Relaxed structures: Cs2SnI6

One point defect at a time was put into Cs2SnI6: I vacancy; Sn-on-I antisite; Ne interstitial. The perfect cell has 36 atoms. Its lattice was held, and the atoms relaxed.

A neutral I vacancy in Cs2SnI6 (Fm-3m), 36-atom cell, relaxed in r2SCAN (VASP):
{"group": "P4mm", "cell": {"a": 11.839, "c": 11.839}, "sites": [["Cs", "4d", 0.2411, 0.2411, 0.7481], ["Cs", "4d", 0.2476, 0.2476, 0.2503], ["I", "1a", 0, 0, 0.248], ["I", "1a", 0, 0, 0.7566], ["I", "1b", 0.5, 0.5, 0.259], ["I", "2c", 0, 0.5, 0.257], ["I", "2c", 0, 0.5, 0.7461], ["I", "4e", 0, 0.2447, 0.0021], ["I", "4e", 0, 0.2551, 0.4997], ["I", "4f", 0.2456, 0.5, 0.5038], ["I", "4f", 0.2564, 0.5, 0.9833], ["Sn", "1a", 0, 0, 0.0032], ["Sn", "1b", 0.5, 0.5, 0.0228], ["Sn", "2c", 0, 0.5, 0.502]]}

A neutral I vacancy in Cs2SnI6 (Fm-3m), 36-atom cell, relaxed in PBEsol (VASP):
{"group": "P4mm", "cell": {"a": 11.555, "c": 11.555}, "sites": [["Cs", "4d", 0.2394, 0.2394, 0.7462], ["Cs", "4d", 0.2451, 0.2451, 0.2537], ["I", "1a", 0, 0, 0.2539], ["I", "1a", 0, 0, 0.7519], ["I", "1b", 0.5, 0.5, 0.2599], ["I", "2c", 0, 0.5, 0.2521], ["I", "2c", 0, 0.5, 0.7537], ["I", "4e", 0, 0.2499, 0.5002], ["I", "4e", 0, 0.2508, 0.0028], ["I", "4f", 0.2511, 0.5, 0.5063], ["I", "4f", 0.257, 0.5, 0.976], ["Sn", "1a", 0, 0, 0.0036], ["Sn", "1b", 0.5, 0.5, 0.0212], ["Sn", "2c", 0, 0.5, 0.5028]]}

A neutral Sn-on-I antisite in Cs2SnI6 (Fm-3m), 36-atom cell, spin-polarized, relaxed in r2SCAN (VASP):
{"group": "P4mm", "cell": {"a": 11.839, "c": 11.839}, "sites": [["Cs", "4d", 0.2308, 0.2308, 0.7509], ["Cs", "4d", 0.2385, 0.2385, 0.262], ["I", "1a", 0, 0, 0.2541], ["I", "1a", 0, 0, 0.7659], ["I", "1b", 0.5, 0.5, 0.2438], ["I", "2c", 0, 0.5, 0.2547], ["I", "2c", 0, 0.5, 0.7676], ["I", "4e", 0, 0.2446, 0.01], ["I", "4e", 0, 0.2459, 0.5068], ["I", "4f", 0.2637, 0.5, 0.5178], ["I", "4f", 0.2652, 0.5, 0.9596], ["Sn", "1a", 0, 0, 0.0111], ["Sn", "1b", 0.5, 0.5, 0.0104], ["Sn", "1b", 0.5, 0.5, 0.619], ["Sn", "2c", 0, 0.5, 0.5115]]}

A neutral Sn-on-I antisite in Cs2SnI6 (Fm-3m), 36-atom cell, spin-polarized, relaxed in PBEsol (VASP):
{"group": "P4mm", "cell": {"a": 11.555, "c": 11.555}, "sites": [["Cs", "4d", 0.2293, 0.2293, 0.7507], ["Cs", "4d", 0.2383, 0.2383, 0.2619], ["I", "1a", 0, 0, 0.2598], ["I", "1a", 0, 0, 0.7621], ["I", "1b", 0.5, 0.5, 0.2453], ["I", "2c", 0, 0.5, 0.2518], ["I", "2c", 0, 0.5, 0.7735], ["I", "4e", 0, 0.2421, 0.5062], ["I", "4e", 0, 0.2493, 0.0114], ["I", "4f", 0.261, 0.5, 0.9477], ["I", "4f", 0.2645, 0.5, 0.5233], ["Sn", "1a", 0, 0, 0.0122], ["Sn", "1b", 0.5, 0.5, 0.0052], ["Sn", "1b", 0.5, 0.5, 0.6368], ["Sn", "2c", 0, 0.5, 0.5116]]}

A neutral Ne interstitial in Cs2SnI6 (Fm-3m), 36-atom cell, relaxed in r2SCAN (VASP):
{"group": "Pm-3m", "cell": {"a": 11.839}, "sites": [["Cs", "8g", 0.2488, 0.2488, 0.2488], ["I", "6e", 0, 0, 0.2436], ["I", "6f", 0.2403, 0.5, 0.5], ["I", "12h", 0, 0.2559, 0.5], ["Ne", "1b", 0.5, 0.5, 0.5], ["Sn", "1a", 0, 0, 0], ["Sn", "3c", 0, 0.5, 0.5]]}

A neutral Ne interstitial in Cs2SnI6 (Fm-3m), 36-atom cell, relaxed in PBEsol (VASP):
{"group": "Pm-3m", "cell": {"a": 11.555}, "sites": [["Cs", "8g", 0.249, 0.249, 0.249], ["I", "6e", 0, 0, 0.2486], ["I", "6f", 0.2437, 0.5, 0.5], ["I", "12h", 0, 0.2509, 0.5], ["Ne", "1b", 0.5, 0.5, 0.5], ["Sn", "1a", 0, 0, 0], ["Sn", "3c", 0, 0.5, 0.5]]}
